Relaxed structures: LiBeAs

A uniaxial stress strained LiBeAs along [100]. Positive strain is tensile. The atoms and the rest of the lattice relaxed, so that the only stress is the imposed one.

LiBeAs (P4/nmm), relaxed in LDA (VASP):
{"group": "P4/nmm", "origin": 2, "cell": {"a": 3.682, "c": 6.069}, "sites": [["As", "2c", 0.25, 0.25, 0.2267], ["Be", "2a", 0.25, 0.75, 0], ["Li", "2c", 0.25, 0.25, 0.6536]]}

LiBeAs (P4/nmm), -2% uniaxial strain along [100], relaxed in LDA (VASP):
{"group": "Pmmn", "origin": 2, "cell": {"a": 3.608, "b": 3.682, "c": 6.096}, "sites": [["As", "2b", 0.25, 0.75, 0.7728], ["Be", "2a", 0.25, 0.25, 0.9997], ["Li", "2b", 0.25, 0.75, 0.3473]]}

LiBeAs (P4/nmm), -1% uniaxial strain along [100], relaxed in LDA (VASP):
{"group": "Pmmn", "origin": 2, "cell": {"a": 3.645, "b": 3.682, "c": 6.083}, "sites": [["As", "2b", 0.25, 0.75, 0.7731], ["Be", "2a", 0.25, 0.25, 0.9999], ["Li", "2b", 0.25, 0.75, 0.3468]]}

LiBeAs (P4/nmm), +1% uniaxial strain along [100], relaxed in LDA (VASP):
{"group": "Pmmn", "origin": 2, "cell": {"a": 3.682, "b": 3.719, "c": 6.056}, "sites": [["As", "2b", 0.25, 0.75, 0.7736], ["Be", "2a", 0.25, 0.25, 0], ["Li", "2b", 0.25, 0.75, 0.3459]]}

LiBeAs (P4/nmm), +2% uniaxial strain along [100], relaxed in LDA (VASP):
{"group": "Pmmn", "origin": 2, "cell": {"a": 3.682, "b": 3.755, "c": 6.042}, "sites": [["As", "2b", 0.25, 0.75, 0.7739], ["Be", "2a", 0.25, 0.25, 0], ["Li", "2b", 0.25, 0.75, 0.3455]]}

LiBeAs (P4/nmm), +2% uniaxial strain along [100], other dimensions held, relaxed in LDA (VASP):
{"group": "Pmmn", "origin": 2, "cell": {"a": 3.682, "b": 3.755, "c": 6.069}, "sites": [["As", "2b", 0.25, 0.75, 0.7745], ["Be", "2a", 0.25, 0.25, 0], ["Li", "2b", 0.25, 0.75, 0.3461]]}
